Crystal record: CoPt4Pd (P4/mmm)

The starting structure is a calculated one from the Alexandria database (agm005795137).

How was it computed?
VASP relaxed the cell in r2SCAN, with PBE PAW potentials (Co, Pd, Pt), a 450 eV cutoff, Gaussian smearing of 0.1 eV. That geometry also served for v2-sregTM (VASP). A copy was also relaxed with PBEsol (Quantum ESPRESSO) and the machine-learned potential PET-OMat-S.

Computing times, on virtual CPUs of a shared Intel Xeon server
Method | k-points | One run
r2SCAN (VASP) | 13×13×3 | not given
PBEsol (Quantum ESPRESSO) | 13×13×3 | 3.2 min on 8 CPUs
v2-sregTM (VASP) | 13×13×3 | not given
PET-OMat-S | n/a | under 1 s on 1 CPU
PBEsol+DMFT (w2dynamics) | 12×12×4 | not given
One run is the wall time to compute the 6-atom cell from scratch, at fixed geometry with those k-points, plus any analysis of its bands, orbitals and charges, which differs between methods. DMFT's k-points and times are for primitive cells, which can have fewer atoms, and one run covers its bands and all the iterations of its loop.

r2SCAN tends to overstate a metal's moments. v2-sregTM is a simplified and regularised form of Tao and Mo's meta-GGA. The density of states is a broadened average over interpolated bands, and can be 20% or more from the value at the Fermi level itself. The spins were started parallel, and another order may lie lower.

Where are the atoms?
The crystal is tetragonal (P4/mmm). Its primitive cell in extended XYZ format, in Å:
6
Lattice="2.7367 0 0 0 2.7367 0 0 0 11.7121" pbc="T T T"
Co 0 0 0
Pd 1.368 1.368 5.856
Pt 0 0 3.846
Pt 0 0 7.867
Pt 1.368 1.368 1.781
Pt 1.368 1.368 9.931

What is known of its stability?
At 0 K, PBEsol in the program VASP finds no imaginary vibration at the zone centre.

What does the calculation predict?
Property | Method and value
Spin moment per atom (μB) | r2SCAN gives 0.65, PBEsol gives 0.49, v2-sregTM gives 0.55
Volume per atom (Å³) | r2SCAN gives 14.62, PBEsol gives 14.22, PET-OMat-S gives 14.81
Bulk modulus (GPa) | PET-OMat-S gives 204
Density of states at E_F (states/eV per atom) | r2SCAN gives 1.11, PBEsol gives 1.41, v2-sregTM gives 1.33
Shear modulus (GPa) | PET-OMat-S gives 67
Debye temperature from elasticity (K) | PET-OMat-S gives 266

It has no band gap in r2SCAN, and the states at the Fermi level are mainly Pt d and Pd d. The force field EAM disagrees on the bulk modulus, giving 261 GPa. Dynamical mean-field theory (PBEsol+DMFT in w2dynamics; U = 7.3 eV and J = 0.88 eV on Co d; U = 5.1 eV and J = 0.7 eV on Pd d) describes the paramagnet at 600 K. Such results depend on U and J. The paramagnet is a metal whose quasiparticles are damped, so its mass enhancement is rough. It has a mass enhancement of 2.1 and unscreened d moments of up to 1.5 μB.